Relaxed structures: Ba3V2O8

In Ba3V2O8, one V atom in 4 was replaced by Ti, Zr or Hf. All runs used one cell of 26 atoms, in which the atoms and the lattice relaxed.

Ti substituting for V in Ba3V2O8 (R-3m), 1 in 4, spin-polarized, relaxed in r2SCAN:
26
Lattice="-2.91 5.0402 0 2.91 5.0402 0 2.91 1.6801 -14.2785" pbc="T T T"
O 2.91 8.4 -14.147
V 2.91 5.04 -12.701
O 2.91 3.421 -12.126
O 1.508 5.85 -12.126
O 4.312 5.85 -12.126
Ba 2.91 8.4 -11.541
Ba 0 6.72 -9.942
O 1.51 4.232 -9.309
O 2.91 6.656 -9.309
O 1.399 9.272 -9.309
V 2.91 5.04 -8.73
O 0 6.72 -7.361
Ba 2.91 8.4 -7.155
O 2.91 5.04 -7.028
Ti 0 6.72 -5.552
O 1.446 2.525 -4.925
O 0 5.03 -4.925
O 1.464 7.566 -4.925
Ba 2.91 5.04 -4.365
Ba 0 3.36 -2.763
O -1.4 5.912 -2.143
O 1.4 5.912 -2.143
O 0 8.337 -2.143
V 0 6.72 -1.569
O 0 3.36 -0.114
Ba 2.91 5.04 -0.005

Ti substituting for V in Ba3V2O8 (R-3m), 1 in 4, spin-polarized, relaxed in PBEsol:
26
Lattice="-2.8809 4.9899 0 2.8809 4.9899 0 2.8809 1.6633 -14.1584" pbc="T T T"
O 2.881 8.316 -14.014
V 2.881 4.99 -12.594
O 2.881 3.372 -12.019
O 1.48 5.799 -12.019
O 4.282 5.799 -12.019
Ba 2.881 8.316 -11.437
Ba 0 6.653 -9.853
O 1.483 4.183 -9.238
O 2.881 6.604 -9.238
O 1.398 9.173 -9.238
V 2.881 4.99 -8.657
O 0 6.653 -7.311
Ba 2.881 8.316 -7.092
O 2.881 4.99 -6.953
Ti 0 6.653 -5.511
O 1.419 2.508 -4.88
O 0 4.965 -4.88
O 1.462 7.497 -4.88
Ba 2.881 4.99 -4.326
Ba 0 3.327 -2.744
O -1.399 5.845 -2.13
O 1.399 5.845 -2.13
O 0 8.269 -2.13
V 0 6.653 -1.556
O 0 3.327 -0.127
Ba 2.881 4.99 -0.002

Zr substituting for V in Ba3V2O8 (R-3m), 1 in 4, spin-polarized, relaxed in r2SCAN:
26
Lattice="-2.9074 5.0359 0.0004 2.989 5.083 -0.0184 3.007 1.7351 -14.2687" pbc="T T T"
Ba 0.178 6.827 -14.246
O 2.789 8.338 -14.146
V 2.968 5.084 -12.674
O 4.413 5.913 -12.244
O 2.985 3.482 -12.053
O 1.594 5.905 -12.049
Ba 3.035 8.479 -11.552
Ba 0.087 6.777 -9.92
O 3.07 6.733 -9.391
O 1.538 9.38 -9.392
O 1.676 4.338 -9.039
V 3.124 5.173 -8.684
O 0.438 6.977 -7.457
Ba 2.789 8.338 -7.189
O 3.496 5.386 -6.994
Zr -0.032 6.708 -5.63
O 1.388 2.82 -4.94
O 0.218 4.846 -4.935
O 1.464 7.572 -4.833
Ba 2.873 5.028 -4.315
Ba -0.08 3.323 -2.704
O -1.385 5.928 -2.287
O 1.411 5.924 -2.06
O 0.009 8.351 -2.062
V -0.026 6.713 -1.563
O -0.234 3.241 -0.083

Hf substituting for V in Ba3V2O8 (R-3m), 1 in 4, spin-polarized, relaxed in r2SCAN:
26
Lattice="-2.9903 5.0798 -0.0141 2.9029 5.0294 -0.0001 2.8983 1.6795 -14.2534" pbc="T T T"
Ba 5.703 6.762 -14.25
O 3.074 8.278 -14.145
V 2.91 5.022 -12.677
O 1.468 5.854 -12.238
O 2.891 3.42 -12.056
O 4.287 5.84 -12.054
Ba 2.842 8.412 -11.55
Ba -0.1 6.759 -9.939
O 1.437 4.278 -9.389
O 2.816 6.669 -9.388
O 1.224 9.349 -9.074
V 2.767 5.104 -8.69
O -0.444 6.959 -7.468
Ba 0.172 3.25 -7.187
O 2.42 5.305 -6.999
Hf -0.013 6.71 -5.636
O -0.22 4.873 -4.937
O 1.477 7.805 -4.944
O 1.487 2.499 -4.845
Ba 2.986 4.976 -4.316
Ba 0.047 3.32 -2.726
O 1.357 5.918 -2.293
O -1.441 5.917 -2.08
O -0.039 8.342 -2.079
V -0.006 6.705 -1.578
O 0.198 3.236 -0.101

Hf substituting for V in Ba3V2O8 (R-3m), 1 in 4, spin-polarized, relaxed in PBEsol:
26
Lattice="-2.9463 5.0367 -0.0235 2.8887 5.0034 -0.0006 2.8528 1.6901 -14.1073" pbc="T T T"
O 3.082 8.22 -13.992
V 2.872 5.01 -12.548
O 1.429 5.844 -12.121
O 2.851 3.41 -11.919
O 4.248 5.83 -11.925
Ba 2.814 8.38 -11.44
Ba -0.102 6.726 -9.861
O 1.397 4.27 -9.305
O 2.776 6.658 -9.306
O 1.22 9.301 -8.958
V 2.715 5.101 -8.594
O -0.456 6.933 -7.424
Ba 0.178 3.231 -7.099
O 2.332 5.322 -6.908
Hf 0.04 6.646 -5.603
O -0.195 4.835 -4.889
O 1.491 7.755 -4.889
O 1.487 2.475 -4.799
Ba 2.995 4.939 -4.279
Ba 0.072 3.291 -2.716
O 1.379 5.874 -2.293
O -1.418 5.868 -2.064
O -0.018 8.297 -2.06
V 0.02 6.656 -1.57
O 0.217 3.197 -0.115
Ba 2.775 5.071 -0.004
